Relaxed structures: YZn2Al2

In YZn2Al2, a fraction x of the Y atoms was replaced by Gd. Every composition used one cell of 15 atoms with 3 of these sites, and the atoms and the lattice relaxed.

YZn2Al2 (Fmmm), relaxed in PBEsol:
{"group": "Fmmm", "cell": {"a": 5.716, "b": 5.722, "c": 10.905}, "sites": [["Al", "8f", 0.25, 0.25, 0.25], ["Y", "4a", 0, 0, 0], ["Zn", "8i", 0, 0, 0.3921]]}

YZn2Al2 (Fmmm), relaxed in HSE06:
{"group": "Fmmm", "cell": {"a": 5.765, "b": 5.773, "c": 11.112}, "sites": [["Al", "8f", 0.25, 0.25, 0.25], ["Y", "4a", 0, 0, 0], ["Zn", "8i", 0, 0, 0.3922]]}

GdY2Zn6Al6 (Fmmm), spin-polarized, relaxed in r2SCAN:
{"group": "Fmmm", "cell": {"a": 5.764, "b": 10.938, "c": 17.334}, "sites": [["Al", "8f", 0.25, 0.25, 0.25], ["Al", "16j", 0.25, 0.25, 0.0836], ["Gd", "4a", 0, 0, 0], ["Y", "8i", 0, 0, 0.3333], ["Zn", "8h", 0, 0.1089, 0.5], ["Zn", "16m", 0, 0.1086, 0.1669]]}

GdY2Zn6Al6 (Fmmm), spin-polarized, relaxed in HSE06:
{"group": "Fmmm", "cell": {"a": 5.782, "b": 11.098, "c": 17.374}, "sites": [["Al", "8f", 0.25, 0.25, 0.25], ["Al", "16j", 0.25, 0.25, 0.0836], ["Gd", "4a", 0, 0, 0], ["Y", "8i", 0, 0, 0.3333], ["Zn", "8h", 0, 0.1083, 0.5], ["Zn", "16m", 0, 0.108, 0.167]]}

Gd2YZn6Al6 (Fmmm), spin-polarized, relaxed in r2SCAN:
{"group": "Fmmm", "cell": {"a": 5.779, "b": 10.922, "c": 17.386}, "sites": [["Al", "8f", 0.25, 0.25, 0.25], ["Al", "16j", 0.25, 0.25, 0.0831], ["Gd", "8i", 0, 0, 0.1666], ["Y", "4b", 0, 0, 0.5], ["Zn", "8h", 0, 0.1088, 0], ["Zn", "16m", 0, 0.1091, 0.3336]]}

Gd2YZn6Al6 (Fmmm), spin-polarized, relaxed in HSE06:
{"group": "Fmmm", "cell": {"a": 5.801, "b": 11.069, "c": 17.447}, "sites": [["Al", "8f", 0.25, 0.25, 0.25], ["Al", "16j", 0.25, 0.25, 0.083], ["Gd", "8i", 0, 0, 0.1666], ["Y", "4b", 0, 0, 0.5], ["Zn", "8h", 0, 0.1083, 0], ["Zn", "16m", 0, 0.1086, 0.3337]]}

GdZn2Al2 (Fmmm), spin-polarized, relaxed in PBEsol:
{"group": "Fmmm", "cell": {"a": 5.762, "b": 5.769, "c": 10.866}, "sites": [["Al", "8f", 0.25, 0.25, 0.25], ["Gd", "4a", 0, 0, 0], ["Zn", "8i", 0, 0, 0.3911]]}
